Crystal record: TiHfNb3Ru5 (Pm)

This crystal was derived from TiTaNb3Ru5 (Pm; itself made from NbRu by substitution) by replacing Ta by Hf.

Method
Structure relaxed by PBE in a DFT program. Relaxed separately: the machine-learned potential SevenNet-l3i5 and r2SCAN.

Computing times, on virtual CPUs of a shared Intel Xeon (Granite Rapids) server
Method | k-points | One run
PBE | 5×11×5 | 2.6 min on 2 CPUs
r2SCAN | 5×11×5 | 3.4 min on 2 CPUs
SevenNet-l3i5 | n/a | 1.4 s on 1 CPU
One run is the wall time to compute the 10-atom cell from scratch, at fixed geometry with those k-points, plus any analysis of its bands, orbitals and charges, which differs between methods.

The density of states is a broadened average over interpolated bands, and can be 20% or more from the value at the Fermi level itself.

Properties
Property | PBE | SevenNet-l3i5 | r2SCAN
Formation energy (eV/atom) | −0.427 | −0.413 | −0.493
Volume per atom (Å³) | 15.92 | 16.04 | 15.70
Density of states at E_F (states/eV per atom) | 0.68 | n/a | 0.63

It has no band gap in PBE, and the states at the Fermi level are mainly Nb d and Ru d.

Stability
At 0 K, SevenNet-l3i5 finds it unstable against strain.

Structure
data_TiHfNb3Ru5
_symmetry_space_group_name_H-M 'Pm'
_symmetry_Int_Tables_number 6
_cell_length_a 7.005
_cell_length_b 3.122
_cell_length_c 7.289
_cell_angle_alpha 90
_cell_angle_beta 92.81
_cell_angle_gamma 90
loop_
_atom_site_label
_atom_site_fract_x
_atom_site_fract_y
_atom_site_fract_z
Ti1 0.5988 0 0.8005
Nb1 0.4242 0 0.2109
Nb2 0.7768 0 0.3894
Nb3 0.1844 0 0.5954
Ru1 0.3101 0.5 0.8956
Ru2 0.7095 0.5 0.0756
Ru3 0.1028 0.5 0.3061
Ru4 0.4857 0.5 0.5295
Ru5 0.8933 0.5 0.6961
Hf1 0.0144 0 0.0008